Relaxed structures: LaPtPdAl2

One point defect at a time was put into LaPtPdAl2: Al vacancy (5-fold site); Pt vacancy; Al-on-Pt antisite. The perfect cell has 30 atoms. Its lattice was held, and the atoms relaxed.

A neutral Al vacancy (5-fold site) in LaPtPdAl2 (P4/nmm), 30-atom cell, relaxed in r2SCAN:
{"group": "Cmm2", "cell": {"a": 6.25, "b": 18.75, "c": 10.031}, "sites": [["Al", "2b", 0, 0.5, 0.1203], ["Al", "4c", 0.25, 0.25, 0.5046], ["Al", "4e", 0, 0.1649, 0.1186], ["Al", "4e", 0, 0.3377, 0.8893], ["Al", "8f", 0.2394, 0.4127, 0.4992], ["La", "2a", 0, 0, 0.255], ["La", "2b", 0, 0.5, 0.7514], ["La", "4e", 0, 0.1589, 0.7561], ["La", "4e", 0, 0.3323, 0.2436], ["Pd", "4c", 0.25, 0.25, 0.9981], ["Pd", "8f", 0.2355, 0.0768, 0.9957], ["Pt", "2a", 0, 0, 0.6085], ["Pt", "2b", 0, 0.5, 0.3688], ["Pt", "4e", 0, 0.1671, 0.3684], ["Pt", "4e", 0, 0.332, 0.641]]}

A neutral Al vacancy (5-fold site) in LaPtPdAl2 (P4/nmm), 30-atom cell, relaxed in PBEsol:
{"group": "Cmm2", "cell": {"a": 6.155, "b": 18.464, "c": 10.118}, "sites": [["Al", "2b", 0, 0.5, 0.1184], ["Al", "4c", 0.25, 0.25, 0.5038], ["Al", "4e", 0, 0.1649, 0.12], ["Al", "4e", 0, 0.3375, 0.8881], ["Al", "8f", 0.2436, 0.4152, 0.5004], ["La", "2a", 0, 0, 0.2523], ["La", "2b", 0, 0.5, 0.7528], ["La", "4e", 0, 0.1604, 0.7552], ["La", "4e", 0, 0.3335, 0.2449], ["Pd", "4c", 0.25, 0.25, 0.9992], ["Pd", "8f", 0.2319, 0.0763, 0.9925], ["Pt", "2a", 0, 0, 0.623], ["Pt", "2b", 0, 0.5, 0.3656], ["Pt", "4e", 0, 0.1664, 0.368], ["Pt", "4e", 0, 0.3329, 0.6405]]}

A neutral Pt vacancy in LaPtPdAl2 (P4/nmm), 30-atom cell, relaxed in r2SCAN:
{"group": "Cmm2", "cell": {"a": 6.25, "b": 18.75, "c": 10.031}, "sites": [["Al", "2a", 0, 0, 0.8885], ["Al", "2b", 0, 0.5, 0.1351], ["Al", "4c", 0.25, 0.25, 0.4981], ["Al", "4e", 0, 0.1643, 0.119], ["Al", "4e", 0, 0.335, 0.8793], ["Al", "8f", 0.2405, 0.4102, 0.4931], ["La", "2a", 0, 0, 0.2569], ["La", "2b", 0, 0.5, 0.7486], ["La", "4e", 0, 0.1683, 0.7511], ["La", "4e", 0, 0.3285, 0.2431], ["Pd", "4c", 0.25, 0.25, 0.9973], ["Pd", "8f", 0.2448, 0.4185, 0.0014], ["Pt", "2b", 0, 0.5, 0.3836], ["Pt", "4e", 0, 0.1654, 0.3675], ["Pt", "4e", 0, 0.3327, 0.6332]]}

A neutral Pt vacancy in LaPtPdAl2 (P4/nmm), 30-atom cell, relaxed in PBEsol:
{"group": "Cmm2", "cell": {"a": 6.155, "b": 18.464, "c": 10.118}, "sites": [["Al", "2a", 0, 0, 0.8798], ["Al", "2b", 0, 0.5, 0.1288], ["Al", "4c", 0.25, 0.25, 0.5003], ["Al", "4e", 0, 0.1662, 0.123], ["Al", "4e", 0, 0.3345, 0.8759], ["Al", "8f", 0.2464, 0.0837, 0.4988], ["La", "2a", 0, 0, 0.2488], ["La", "2b", 0, 0.5, 0.7497], ["La", "4e", 0, 0.1693, 0.7499], ["La", "4e", 0, 0.3324, 0.2483], ["Pd", "4c", 0.25, 0.25, 0.9981], ["Pd", "8f", 0.2488, 0.4173, 0.9996], ["Pt", "2b", 0, 0.5, 0.3764], ["Pt", "4e", 0, 0.1654, 0.3693], ["Pt", "4e", 0, 0.3363, 0.6308]]}

A neutral Al-on-Pt antisite in LaPtPdAl2 (P4/nmm), 30-atom cell, relaxed in r2SCAN:
{"group": "Cmm2", "cell": {"a": 6.25, "b": 18.75, "c": 10.031}, "sites": [["Al", "2a", 0, 0, 0.6396], ["Al", "2a", 0, 0, 0.8974], ["Al", "2b", 0, 0.5, 0.1239], ["Al", "4c", 0.25, 0.25, 0.498], ["Al", "4e", 0, 0.1666, 0.1201], ["Al", "4e", 0, 0.3335, 0.876], ["Al", "8f", 0.2428, 0.4135, 0.497], ["La", "2a", 0, 0, 0.2531], ["La", "2b", 0, 0.5, 0.7476], ["La", "4e", 0, 0.1676, 0.7481], ["La", "4e", 0, 0.3323, 0.2468], ["Pd", "4c", 0.25, 0.25, 0.998], ["Pd", "8f", 0.2447, 0.4151, 0.0026], ["Pt", "2b", 0, 0.5, 0.3711], ["Pt", "4e", 0, 0.1666, 0.3675], ["Pt", "4e", 0, 0.3318, 0.63]]}

A neutral Al-on-Pt antisite in LaPtPdAl2 (P4/nmm), 30-atom cell, relaxed in PBEsol:
{"group": "Cmm2", "cell": {"a": 6.155, "b": 18.464, "c": 10.118}, "sites": [["Al", "2a", 0, 0, 0.6419], ["Al", "2a", 0, 0, 0.8955], ["Al", "2b", 0, 0.5, 0.1249], ["Al", "4c", 0.25, 0.25, 0.4981], ["Al", "4e", 0, 0.1672, 0.1223], ["Al", "4e", 0, 0.3334, 0.8735], ["Al", "8f", 0.2449, 0.4145, 0.4976], ["La", "2a", 0, 0, 0.2512], ["La", "2b", 0, 0.5, 0.7478], ["La", "4e", 0, 0.1682, 0.7472], ["La", "4e", 0, 0.3327, 0.2484], ["Pd", "4c", 0.25, 0.25, 0.9978], ["Pd", "8f", 0.2449, 0.4147, 0.0024], ["Pt", "2b", 0, 0.5, 0.3695], ["Pt", "4e", 0, 0.1665, 0.3669], ["Pt", "4e", 0, 0.3323, 0.6302]]}
